Relaxed structures: Ni3Sn2

Films of Ni3Sn2 with (001) faces were cut to different thicknesses. Each has the bulk's composition, and bare surfaces. The in-plane lattice was held at the bulk's, and all atoms relaxed.

Ni3Sn2 (Pnma), relaxed in PBE:
{"group": "Pnma", "cell": {"a": 7.169, "b": 5.227, "c": 8.203}, "sites": [["Ni", "4c", 0.0922, 0.25, 0.6276], ["Ni", "8d", 0.2346, 0.5042, 0.3756], ["Sn", "4c", 0.0597, 0.75, 0.0951], ["Sn", "4c", 0.0971, 0.75, 0.6413]]}

The (001) surface of Ni3Sn2 (Pnma), 4.1 Å film, relaxed in PBE:
10
Lattice="7.1686 0 0 0 5.227 0 0 0 15.3188" pbc="T T F"
Sn 6.784 1.307 6.114
Ni 6.623 3.92 6.514
Sn 3.874 3.92 6.774
Ni 1.609 2.702 7.137
Ni 1.609 5.139 7.137
Ni 5.56 0.088 8.182
Ni 5.56 2.525 8.182
Sn 3.294 1.307 8.545
Ni 0.545 1.307 8.805
Sn 0.385 3.92 9.204

The (001) surface of Ni3Sn2 (Pnma), 8.2 Å film, relaxed in PBE:
20
Lattice="7.1686 0 0 0 5.227 0 0 0 19.4203" pbc="T T F"
Sn 6.644 1.307 6.389
Sn 3.959 3.92 6.734
Ni 6.54 3.92 6.654
Ni 1.639 2.708 6.856
Ni 1.639 5.132 6.856
Sn 3.158 1.307 8.342
Ni 5.487 0.032 8.581
Ni 5.487 2.582 8.581
Ni 0.645 1.307 8.832
Sn 0.645 3.92 8.971
Sn 4.23 3.92 10.45
Ni 4.23 1.307 10.588
Ni 1.903 0.032 10.839
Ni 1.903 2.582 10.839
Sn 6.742 1.307 11.078
Ni 5.223 2.708 12.565
Ni 5.223 5.132 12.565
Sn 0.374 3.92 12.686
Ni 2.956 3.92 12.766
Sn 3.059 1.307 13.031

The (001) surface of Ni3Sn2 (Pnma), 12.3 Å film, relaxed in PBE:
30
Lattice="7.1686 0 0 0 5.227 0 0 0 23.5217" pbc="T T F"
Sn 6.624 1.307 6.377
Sn 3.966 3.92 6.747
Ni 6.532 3.92 6.651
Ni 1.653 2.7 6.839
Ni 1.653 5.141 6.839
Sn 3.178 1.307 8.37
Ni 5.485 0.022 8.633
Ni 5.485 2.591 8.633
Ni 0.651 1.307 8.754
Sn 0.646 3.92 8.919
Sn 4.258 3.92 10.553
Ni 4.214 1.307 10.674
Ni 1.906 0.035 10.785
Ni 1.906 2.578 10.785
Sn 6.717 1.307 10.985
Sn 0.452 3.92 12.536
Ni 5.262 2.649 12.737
Ni 5.262 5.192 12.737
Ni 2.954 3.92 12.848
Sn 2.91 1.307 12.968
Sn 6.522 1.307 14.602
Ni 6.517 3.92 14.768
Ni 1.684 2.636 14.889
Ni 1.684 5.205 14.889
Sn 3.991 3.92 15.152
Ni 5.516 0.086 16.682
Ni 5.516 2.527 16.682
Sn 3.202 1.307 16.775
Ni 0.637 1.307 16.87
Sn 0.545 3.92 17.145

The (001) surface of Ni3Sn2 (Pnma), 16.4 Å film, relaxed in PBE:
40
Lattice="7.1686 0 0 0 5.227 0 0 0 27.6231" pbc="T T F"
Sn 6.618 1.307 6.37
Ni 6.526 3.92 6.645
Ni 1.647 2.698 6.838
Sn 3.958 3.92 6.751
Ni 1.647 5.143 6.838
Sn 3.165 1.307 8.384
Ni 5.478 0.025 8.622
Ni 5.478 2.588 8.622
Ni 0.639 1.307 8.761
Sn 0.639 3.92 8.914
Sn 4.282 3.92 10.548
Ni 4.237 1.307 10.67
Ni 1.904 0.031 10.767
Ni 1.904 2.583 10.767
Sn 6.727 1.307 11.009
Sn 0.439 3.92 12.563
Ni 5.271 2.643 12.772
Ni 2.945 3.92 12.78
Ni 5.271 5.198 12.772
Sn 2.91 1.307 12.925
Sn 6.494 1.307 14.698
Ni 6.529 3.92 14.843
Ni 1.687 2.643 14.851
Ni 1.687 5.198 14.851
Sn 4.023 3.92 15.06
Sn 3.143 1.307 16.614
Ni 5.488 0.031 16.856
Ni 5.488 2.583 16.856
Ni 0.653 1.307 16.953
Sn 0.698 3.92 17.075
Sn 4.223 3.92 18.71
Ni 4.224 1.307 18.862
Ni 1.894 0.025 19.002
Ni 1.894 2.588 19.002
Sn 6.75 1.307 19.24
Ni 5.231 2.698 20.785
Ni 5.231 5.143 20.785
Sn 0.373 3.92 20.872
Ni 2.942 3.92 20.979
Sn 3.033 1.307 21.254
